Relaxed structures: Mn2FeGaC

In Mn2FeGaC, one C atom in 6 was replaced by B, N or Ge. All runs used one cell of 30 atoms, in which the atoms and the lattice relaxed.

Mn2FeGaC (P2/m), spin-polarized, relaxed in r2SCAN:
{"group": "P2/m", "cell": {"a": 3.735, "b": 4.011, "c": 4.011, "beta": 90.06}, "sites": [["C", "1d", 0.5, 0, 0], ["Fe", "1a", 0, 0, 0], ["Ga", "1f", 0, 0.5, 0.5], ["Mn", "1e", 0.5, 0.5, 0], ["Mn", "1g", 0.5, 0, 0.5]]}

Mn2FeGaC (started in P2/m), spin-polarized, relaxed in PBEsol (doubtful: it relaxed to a cell whose proportions differ from the given one's by over 8%):
{"group": "P4/mmm", "cell": {"a": 3.751, "c": 3.717}, "sites": [["C", "1b", 0, 0, 0.5], ["Fe", "1a", 0, 0, 0], ["Ga", "1c", 0.5, 0.5, 0], ["Mn", "2e", 0, 0.5, 0.5]]}

B substituting for C in Mn2FeGaC (P2/m), 1 in 6, spin-polarized, relaxed in r2SCAN:
{"group": "C2/m", "cell": {"a": 10.999, "b": 8.038, "c": 8.501, "beta": 104.86}, "sites": [["B", "2c", 0, 0, 0.5], ["C", "2d", 0, 0.5, 0.5], ["C", "4i", 0.165, 0.5, 0.1663], ["C", "4i", 0.1682, 0, 0.1643], ["Fe", "4i", 0.0828, 0.5, 0.3334], ["Fe", "4i", 0.0846, 0, 0.3285], ["Fe", "4i", 0.2498, 0, 0.9975], ["Ga", "4f", 0.25, 0.25, 0.5], ["Ga", "8j", 0.0819, 0.2458, 0.8306], ["Mn", "2a", 0, 0, 0], ["Mn", "2b", 0, 0.5, 0], ["Mn", "4h", 0, 0.2526, 0.5], ["Mn", "4i", 0.1647, 0.5, 0.6705], ["Mn", "4i", 0.1717, 0, 0.6638], ["Mn", "8j", 0.167, 0.2499, 0.1653]]}

B substituting for C in Mn2FeGaC (P2/m), 1 in 6, spin-polarized, relaxed in PBEsol (doubtful: it relaxed to a cell whose proportions differ from the given one's by over 8%):
{"group": "C2/m", "cell": {"a": 10.592, "b": 7.53, "c": 8.344, "beta": 107.86}, "sites": [["B", "2c", 0, 0, 0.5], ["C", "2d", 0, 0.5, 0.5], ["C", "4i", 0.1655, 0.5, 0.1661], ["C", "4i", 0.1676, 0, 0.1654], ["Fe", "4i", 0.0825, 0.5, 0.3324], ["Fe", "4i", 0.0851, 0, 0.3307], ["Fe", "4i", 0.2487, 0.5, 0.9994], ["Ga", "4f", 0.25, 0.25, 0.5], ["Ga", "8j", 0.0827, 0.2482, 0.8309], ["Mn", "2a", 0, 0, 0], ["Mn", "2b", 0, 0.5, 0], ["Mn", "4h", 0, 0.2546, 0.5], ["Mn", "4i", 0.1668, 0.5, 0.667], ["Mn", "4i", 0.1708, 0, 0.6699], ["Mn", "8j", 0.1662, 0.2498, 0.1649]]}

N substituting for C in Mn2FeGaC (P2/m), 1 in 6, spin-polarized, relaxed in r2SCAN:
{"group": "C2/m", "cell": {"a": 10.964, "b": 8.024, "c": 8.478, "beta": 104.74}, "sites": [["C", "2d", 0, 0.5, 0.5], ["C", "4i", 0.1662, 0, 0.1674], ["C", "4i", 0.1679, 0.5, 0.1668], ["Fe", "4i", 0.0824, 0.5, 0.3315], ["Fe", "4i", 0.084, 0, 0.3331], ["Fe", "4i", 0.2488, 0.5, 0.9978], ["Ga", "4f", 0.25, 0.25, 0.5], ["Ga", "8j", 0.0836, 0.2526, 0.8344], ["Mn", "2a", 0, 0, 0], ["Mn", "2b", 0, 0.5, 0], ["Mn", "4h", 0, 0.2507, 0.5], ["Mn", "4i", 0.1659, 0, 0.6682], ["Mn", "4i", 0.1688, 0.5, 0.6622], ["Mn", "8j", 0.1671, 0.2501, 0.1662], ["N", "2c", 0, 0, 0.5]]}

N substituting for C in Mn2FeGaC (P2/m), 1 in 6, spin-polarized, relaxed in PBEsol (doubtful: it relaxed to a cell whose proportions differ from the given one's by over 8%):
{"group": "C2/m", "cell": {"a": 10.549, "b": 7.486, "c": 8.321, "beta": 108.06}, "sites": [["C", "2d", 0, 0.5, 0.5], ["C", "4i", 0.1664, 0, 0.1671], ["C", "4i", 0.1672, 0.5, 0.1671], ["Fe", "4i", 0.0827, 0, 0.3342], ["Fe", "4i", 0.0838, 0.5, 0.3339], ["Fe", "4i", 0.2493, 0, 0.9995], ["Ga", "4f", 0.25, 0.25, 0.5], ["Ga", "8j", 0.0837, 0.2511, 0.8348], ["Mn", "2a", 0, 0, 0], ["Mn", "2b", 0, 0.5, 0], ["Mn", "4h", 0, 0.2479, 0.5], ["Mn", "4i", 0.1648, 0, 0.6653], ["Mn", "4i", 0.1666, 0.5, 0.6665], ["Mn", "8j", 0.1671, 0.25, 0.1679], ["N", "2c", 0, 0, 0.5]]}

Ge substituting for C in Mn2FeGaC (P2/m), 1 in 6, spin-polarized, relaxed in r2SCAN:
30
Lattice="-4.0894 3.9828 3.9709 -4.1382 -4.0163 3.9553 3.8186 0.0397 7.6287" pbc="T T T"
Ge 1.148 0.16 3.252
Ga -2.23 -2.107 3.742
Ga -2.199 1.936 3.748
Fe -3.912 -0.03 3.934
Fe -0.923 -0.144 4.09
Mn -4.139 -2.092 5.787
C -4.204 0.031 5.82
C -0.275 -0.011 5.841
Mn 1.786 -0.038 5.756
Mn -4.155 2.164 5.912
Mn -0.261 -2.015 6.09
Mn -2.265 0.16 6.051
Fe -4.118 0.093 7.723
Fe -0.223 0.085 7.744
Ga -2.144 -1.577 7.858
Ga -2.215 1.801 7.939
Mn -6.089 -0.132 9.131
Mn -4.215 -2.054 9.339
Mn 1.729 0.039 9.471
Mn -0.317 -1.998 9.575
Mn -0.273 2.005 9.598
C -4.258 -0.041 9.682
C -0.28 0.003 9.658
Mn -2.288 0.021 10.056
Ga -2.328 -2.111 11.598
Fe -4.582 -0.126 11.597
Ga -2.197 2.119 11.662
Mn -2.376 -0.017 13.29
C -4.406 -0.006 13.507
Fe -4.441 -0.004 15.439

Ge substituting for C in Mn2FeGaC (P2/m), 1 in 6, spin-polarized, relaxed in PBEsol:
30
Lattice="-3.8518 3.8312 3.7939 -3.8703 -3.825 3.7686 3.7597 0.0334 7.4611" pbc="T T T"
Ge 1.041 0.212 3.509
Ga -2.059 1.986 3.599
Ga -2.117 -2.218 3.685
Fe -1.094 -0.156 3.734
Fe -3.662 -0.052 3.728
Fe -3.877 3.755 3.851
C -0.106 -0.027 5.437
Mn -0.202 -1.909 5.528
C -3.924 0.057 5.589
Mn -3.816 -1.994 5.695
Mn 1.844 -0.072 5.747
Mn -2.054 0.231 5.705
Mn -3.935 2.073 5.724
Fe -0.033 0.133 7.369
Ga -1.803 -1.429 7.509
Fe -3.868 0.078 7.46
Ga -1.87 1.757 7.573
Mn -3.767 -1.942 9.108
Mn -5.725 -0.223 9.11
Mn 1.827 0.06 9.111
Mn -0.132 -1.895 9.323
C -0.063 0.022 9.283
Mn -0.09 1.939 9.308
C -3.89 -0.019 9.378
Mn -1.984 0.076 9.566
Ga -1.991 -1.917 11.182
Fe -4.18 0.078 11.239
Ga -2.033 1.96 11.255
Mn -2.066 0.007 12.875
C -3.994 0.022 13.155
